Cs2Pb2O3 (R-3m)

Cs2Pb2O3 was built from Cs2Sn2O3 (R-3m) by replacing Sn by Pb.

Structure relaxed by r2SCAN in our DFT code. Relaxed separately: the hybrid HSE06 (VASP), PBEsol (VASP) and the machine-learned potential MACE-MPA-0.

Computing times, on virtual CPUs of a shared AMD EPYC server
Method | k-points | One run
r2SCAN (our DFT code) | 5×5×5 | 24 s on 1 CPU
PBEsol (VASP) | 5×5×5 | not given
r2SCAN+rVV10 (our DFT code) | 5×5×5 | 19 s on 1 CPU
r2SCAN0 (our DFT code) | 3×3×3 | 54 s on 1 CPU
HSE06 (VASP) | 3×3×3 | not given
MACE-MPA-0 | n/a | under 1 s on 1 CPU
One run is the wall time to compute the 7-atom cell from scratch, at fixed geometry with those k-points, plus any analysis of its bands, orbitals and charges, which differs between methods. Semilocal runs correct the energies, forces and stresses of r2SCAN0 (our DFT code) and HSE06 (VASP) for a coarse k-mesh, and a single run's time leaves them out.

Spin-orbit coupling is left out of the properties listed below, though the crystal holds Pb. The HSE06 k-mesh is coarse, which can put its gap about 0.05 eV off.

{"space_group": "R-3m (No. 166, hexagonal axes)", "abc_angstrom": [6.464, 6.464, 15.888], "angles": [90, 90, 120], "sites": [["O", "9d", 0, 0.5, 0.5], ["Pb", "6c", 0, 0, 0.236], ["Cs", "3a", 0, 0, 0], ["Cs", "3b", 0, 0, 0.5]]}

Cs has 6 O at 3.23 to 3.24 Å; Pb has 3 O at 2.17 Å.

Property | r2SCAN | HSE06 | PBEsol | MACE-MPA-0
Band gap (eV) | 1.64 | 2.09 | 1.20 | n/a
Formation energy (eV/atom) | −1.384 | −1.225 | −1.274 | −1.328
Volume per atom (Å³) | 27.37 | 27.78 | 26.75 | 29.63
Bulk modulus (GPa) | n/a | n/a | 22 | 23
Harmonic-mean electron mass (m_e) | 0.342 | 0.352 | 0.313 | n/a
Harmonic-mean hole mass (m_e) | 0.34 | 0.33 | 0.28 | n/a
Mean electronic permittivity | 4.37 | n/a | n/a | n/a
Shear modulus (GPa) | n/a | n/a | 14 | 13
Debye temperature from elasticity (K) | n/a | n/a | 165 | 159

In r2SCAN the gap is direct; the conduction edge is mainly Pb p and Cs d. r2SCAN0 typically makes a semiconductor's gap 0.7 eV too wide. The hybrid r2SCAN0 in our DFT code disagrees on the band gap, giving 2.88 eV.

At 0 K, r2SCAN finds a vibration that is very soft or unstable.